Relaxed structures: Nb2Mo2S7Se

In Nb2Mo2S7Se, one S atom in 21 (site 1 of 7) was replaced by Cl, As or Br. All runs used one cell of 36 atoms, in which the atoms and the lattice relaxed.

Nb2Mo2S7Se (P3m1), relaxed in r2SCAN+D3(BJ) (VASP):
{"group": "P3m1", "cell": {"a": 3.264, "c": 24.615}, "sites": [["Mo", "1b", "1/3", "2/3", 0.8788], ["Mo", "1c", "2/3", "1/3", 0.1255], ["Nb", "1b", "1/3", "2/3", 0.3732], ["Nb", "1c", "2/3", "1/3", 0.6196], ["S", "1b", "1/3", "2/3", 0.0637], ["S", "1b", "1/3", "2/3", 0.1874], ["S", "1b", "1/3", "2/3", 0.5569], ["S", "1c", "2/3", "1/3", 0.3093], ["S", "1c", "2/3", "1/3", 0.437], ["S", "1c", "2/3", "1/3", 0.8169], ["S", "1c", "2/3", "1/3", 0.9407], ["Se", "1b", "1/3", "2/3", 0.6909]]}

Nb2Mo2S7Se (P3m1), relaxed in rev-vdW-DF2 (VASP):
{"group": "P3m1", "cell": {"a": 3.259, "c": 24.616}, "sites": [["Mo", "1b", "1/3", "2/3", 0.121], ["Mo", "1c", "2/3", "1/3", 0.8744], ["Nb", "1b", "1/3", "2/3", 0.6271], ["Nb", "1c", "2/3", "1/3", 0.3804], ["S", "1b", "1/3", "2/3", 0.4437], ["S", "1b", "1/3", "2/3", 0.8119], ["S", "1b", "1/3", "2/3", 0.9369], ["S", "1c", "2/3", "1/3", 0.0585], ["S", "1c", "2/3", "1/3", 0.1836], ["S", "1c", "2/3", "1/3", 0.5625], ["S", "1c", "2/3", "1/3", 0.6917], ["Se", "1b", "1/3", "2/3", 0.3081]]}

Cl substituting for S (site 1 of 7) in Nb2Mo2S7Se (P3m1), 1 in 21, relaxed in r2SCAN+D3(BJ) (VASP):
{"group": "P31m", "cell": {"a": 5.648, "c": 24.667}, "sites": [["Cl", "1a", 0, 0, 0.3073], ["Mo", "1a", 0, 0, 0.1249], ["Mo", "2b", "1/3", "2/3", 0.1248], ["Mo", "3c", 0, 0.6667, 0.8783], ["Nb", "1a", 0, 0, 0.6202], ["Nb", "2b", "1/3", "2/3", 0.6202], ["Nb", "3c", 0, 0.6619, 0.3746], ["S", "1a", 0, 0, 0.4362], ["S", "1a", 0, 0, 0.8165], ["S", "1a", 0, 0, 0.9401], ["S", "2b", "1/3", "2/3", 0.3105], ["S", "2b", "1/3", "2/3", 0.4382], ["S", "2b", "1/3", "2/3", 0.8165], ["S", "2b", "1/3", "2/3", 0.9401], ["S", "3c", 0, 0.6663, 0.1866], ["S", "3c", 0, 0.6666, 0.5575], ["S", "3c", 0, 0.6667, 0.063], ["Se", "3c", 0, 0.6667, 0.6913]]}

Cl substituting for S (site 1 of 7) in Nb2Mo2S7Se (P3m1), 1 in 21, relaxed in rev-vdW-DF2 (VASP):
{"group": "P31m", "cell": {"a": 5.642, "c": 24.664}, "sites": [["Cl", "1a", 0, 0, 0.307], ["Mo", "1a", 0, 0, 0.1248], ["Mo", "2b", "1/3", "2/3", 0.1248], ["Mo", "3c", 0, 0.6667, 0.8784], ["Nb", "1a", 0, 0, 0.6201], ["Nb", "2b", "1/3", "2/3", 0.6201], ["Nb", "3c", 0, 0.6626, 0.3745], ["S", "1a", 0, 0, 0.4371], ["S", "1a", 0, 0, 0.816], ["S", "1a", 0, 0, 0.9408], ["S", "2b", "1/3", "2/3", 0.3098], ["S", "2b", "1/3", "2/3", 0.4386], ["S", "2b", "1/3", "2/3", 0.816], ["S", "2b", "1/3", "2/3", 0.9408], ["S", "3c", 0, 0.6662, 0.1872], ["S", "3c", 0, 0.6666, 0.5568], ["S", "3c", 0, 0.6668, 0.0624], ["Se", "3c", 0, 0.6667, 0.6921]]}

As substituting for S (site 1 of 7) in Nb2Mo2S7Se (P3m1), 1 in 21, relaxed in r2SCAN+D3(BJ) (VASP):
{"group": "P31m", "cell": {"a": 5.656, "c": 24.703}, "sites": [["As", "1a", 0, 0, 0.3028], ["Mo", "1a", 0, 0, 0.1245], ["Mo", "2b", "1/3", "2/3", 0.1246], ["Mo", "3c", 0, 0.6667, 0.8786], ["Nb", "1a", 0, 0, 0.6206], ["Nb", "2b", "1/3", "2/3", 0.6205], ["Nb", "3c", 0, 0.6637, 0.3744], ["S", "1a", 0, 0, 0.4367], ["S", "1a", 0, 0, 0.8169], ["S", "1a", 0, 0, 0.9402], ["S", "2b", "1/3", "2/3", 0.3104], ["S", "2b", "1/3", "2/3", 0.4389], ["S", "2b", "1/3", "2/3", 0.8169], ["S", "2b", "1/3", "2/3", 0.9402], ["S", "3c", 0, 0.6665, 0.063], ["S", "3c", 0, 0.6669, 0.558], ["S", "3c", 0, 0.6672, 0.1863], ["Se", "3c", 0, 0.6666, 0.6915]]}

As substituting for S (site 1 of 7) in Nb2Mo2S7Se (P3m1), 1 in 21, relaxed in rev-vdW-DF2 (VASP):
{"group": "P31m", "cell": {"a": 5.641, "c": 24.739}, "sites": [["As", "1a", 0, 0, 0.3], ["Mo", "1a", 0, 0, 0.1243], ["Mo", "2b", "1/3", "2/3", 0.1244], ["Mo", "3c", 0, 0.6667, 0.8786], ["Nb", "1a", 0, 0, 0.6206], ["Nb", "2b", "1/3", "2/3", 0.6205], ["Nb", "3c", 0, 0.6644, 0.375], ["S", "1a", 0, 0, 0.4376], ["S", "1a", 0, 0, 0.8163], ["S", "1a", 0, 0, 0.9408], ["S", "2b", "1/3", "2/3", 0.3101], ["S", "2b", "1/3", "2/3", 0.4398], ["S", "2b", "1/3", "2/3", 0.8163], ["S", "2b", "1/3", "2/3", 0.9408], ["S", "3c", 0, 0.6664, 0.0621], ["S", "3c", 0, 0.6669, 0.5574], ["S", "3c", 0, 0.6673, 0.1866], ["Se", "3c", 0, 0.6666, 0.6924]]}

Br substituting for S (site 1 of 7) in Nb2Mo2S7Se (P3m1), 1 in 21, relaxed in r2SCAN+D3(BJ) (VASP):
{"group": "P31m", "cell": {"a": 5.658, "c": 24.777}, "sites": [["Br", "1a", 0, 0, 0.3032], ["Mo", "1a", 0, 0, 0.1233], ["Mo", "2b", "1/3", "2/3", 0.1231], ["Mo", "3c", 0, "2/3", 0.8778], ["Nb", "1a", 0, 0, 0.6209], ["Nb", "2b", "1/3", "2/3", 0.6209], ["Nb", "3c", 0, 0.66, 0.3769], ["S", "1a", 0, 0, 0.4373], ["S", "1a", 0, 0, 0.8163], ["S", "1a", 0, 0, 0.9392], ["S", "2b", "1/3", "2/3", 0.3132], ["S", "2b", "1/3", "2/3", 0.4403], ["S", "2b", "1/3", "2/3", 0.8163], ["S", "2b", "1/3", "2/3", 0.9392], ["S", "3c", 0, 0.6656, 0.1847], ["S", "3c", 0, 0.6667, 0.5586], ["S", "3c", 0, 0.6669, 0.0617], ["Se", "3c", 0, 0.6667, 0.6916]]}

Br substituting for S (site 1 of 7) in Nb2Mo2S7Se (P3m1), 1 in 21, relaxed in rev-vdW-DF2 (VASP):
{"group": "P31m", "cell": {"a": 5.652, "c": 24.772}, "sites": [["Br", "1a", 0, 0, 0.3027], ["Mo", "1a", 0, 0, 0.1232], ["Mo", "2b", "1/3", "2/3", 0.123], ["Mo", "3c", 0, 0.6667, 0.8779], ["Nb", "1a", 0, 0, 0.6209], ["Nb", "2b", "1/3", "2/3", 0.6209], ["Nb", "3c", 0, 0.6607, 0.3767], ["S", "1a", 0, 0, 0.4381], ["S", "1a", 0, 0, 0.8157], ["S", "1a", 0, 0, 0.9399], ["S", "2b", "1/3", "2/3", 0.3124], ["S", "2b", "1/3", "2/3", 0.4407], ["S", "2b", "1/3", "2/3", 0.8157], ["S", "2b", "1/3", "2/3", 0.9399], ["S", "3c", 0, 0.6655, 0.1852], ["S", "3c", 0, 0.6666, 0.558], ["S", "3c", 0, 0.667, 0.061], ["Se", "3c", 0, 0.6667, 0.6925]]}
